Crystal record: Fe2OSe (P4/mmm)

Fe2OSe was derived from Fe2SSe (P4mm; itself made from FeSe by substitution) by replacing S by O.

How was it computed?
The geometry is from rVV10 (our DFT code, 420 eV cutoff) under symmetry constraints. Single-point runs followed with the hybrid HSE06 (VASP). Values from r2SCAN+rVV10 (VASP) follow a separate relaxation.

Computing times, on virtual CPUs of a shared Intel Xeon (Granite Rapids) server
Method | k-points | One run
rVV10 (our DFT code) | 11×11×8 | 1.7 min on 1 CPU
r2SCAN+rVV10 (VASP) | 11×11×8 | not given
HSE06 (VASP) | 6×6×4 | not given
One run is the wall time to compute the 4-atom cell from scratch, at fixed geometry with those k-points, plus any analysis of its bands, orbitals and charges, which differs between methods.

The cell's proportions changed by 52% as it relaxed. The density of states is a broadened average over interpolated bands, and can be 20% or more from the value at the Fermi level itself. Bulk Fe2OSe was computed with parallel spins. At its relaxed geometry under rVV10, the lower of two antiparallel starts ends about 85 meV per magnetic atom lower, so the moment, gap and stability given are not the ground state's. The geometry comes from the rVV10 functional, which tends to make lattice constants too large, by up to about 3%.

Where are the atoms?
The crystal is tetragonal (P4/mmm). Its primitive cell in JSON:
{"lattice_angstrom": [[3.9054, 0.0, 0.0], [0.0, 3.9054, 0.0], [0.0, 0.0, 3.6846]], "species": ["O", "Fe", "Fe", "Se"], "fractional": [[0.5, 0.5, 0.125], [0.5, 0.0, 0.125], [0.0, 0.5, 0.125], [0.0, 0.0, 0.625]]}

What does the calculation predict?
Property | Method and value
Formation energy (eV/atom) | rVV10 gives −0.464
Spin moment per atom (μB) | rVV10 gives 1.48, HSE06 gives 2.00, r2SCAN+rVV10 gives 1.91
Volume per atom (Å³) | rVV10 gives 14.05
Bulk modulus (GPa) | rVV10 gives 74
Density of states at E_F (states/eV per atom) | rVV10 gives 1.14, r2SCAN+rVV10 gives 0.56

It has no band gap in rVV10, and the states at the Fermi level are mainly Fe d. Local-orbital LDA in the program CP2K disagrees on the volume per atom, giving 12.32 Å³.

What is known of its stability?
At 0 K, rVV10 finds no imaginary vibration at the zone centre.